Relaxed structures: Mn2Cu2GeSb

Biaxial strain was applied to Mn2Cu2GeSb in the (100) plane. Positive strain is tensile. Indices refer to the conventional cell of the ordered crystal (Pmm2). On the tetragonal axes of the simpler crystal in which Mn and Cu aren't told apart, (100) is of the type {100}. The atoms and the rest of the lattice relaxed, so that the only stress is the imposed one.

Mn2Cu2GeSb (Pmm2), -1% biaxial strain in the (100) plane, spin-polarized, relaxed in PBEsol (VASP):
{"group": "Pmm2", "cell": {"a": 3.767, "b": 3.796, "c": 6.089}, "sites": [["Cu", "1b", 0, 0.5, 0.7095], ["Cu", "1d", 0.5, 0.5, 0.9831], ["Ge", "1c", 0.5, 0, 0.7166], ["Mn", "1a", 0, 0, 0.9922], ["Mn", "1c", 0.5, 0, 0.303], ["Sb", "1b", 0, 0.5, 0.2956]]}

Mn2Cu2GeSb (Pmm2), +1% biaxial strain in the (100) plane, spin-polarized, relaxed in PBEsol (VASP):
{"group": "Pmm2", "cell": {"a": 3.695, "b": 3.872, "c": 6.213}, "sites": [["Cu", "1b", 0, 0.5, 0.7079], ["Cu", "1d", 0.5, 0.5, 0.9822], ["Ge", "1c", 0.5, 0, 0.7169], ["Mn", "1a", 0, 0, 0.9926], ["Mn", "1c", 0.5, 0, 0.3058], ["Sb", "1b", 0, 0.5, 0.2946]]}

Mn2Cu2GeSb (Pmm2), +2% biaxial strain in the (100) plane, spin-polarized, relaxed in PBEsol (VASP):
{"group": "Pmm2", "cell": {"a": 3.657, "b": 3.911, "c": 6.274}, "sites": [["Cu", "1b", 0, 0.5, 0.7069], ["Cu", "1d", 0.5, 0.5, 0.9817], ["Ge", "1c", 0.5, 0, 0.7171], ["Mn", "1a", 0, 0, 0.9928], ["Mn", "1c", 0.5, 0, 0.3074], ["Sb", "1b", 0, 0.5, 0.2941]]}

Mn2Cu2GeSb (Pmm2), +2% biaxial strain in the (100) plane, other dimensions held, spin-polarized, relaxed in PBEsol (VASP):
{"group": "Pmm2", "cell": {"a": 3.73, "b": 3.911, "c": 6.274}, "sites": [["Cu", "1b", 0, 0.5, 0.7081], ["Cu", "1d", 0.5, 0.5, 0.9815], ["Ge", "1c", 0.5, 0, 0.7191], ["Mn", "1a", 0, 0, 0.9914], ["Mn", "1c", 0.5, 0, 0.3066], ["Sb", "1b", 0, 0.5, 0.2933]]}
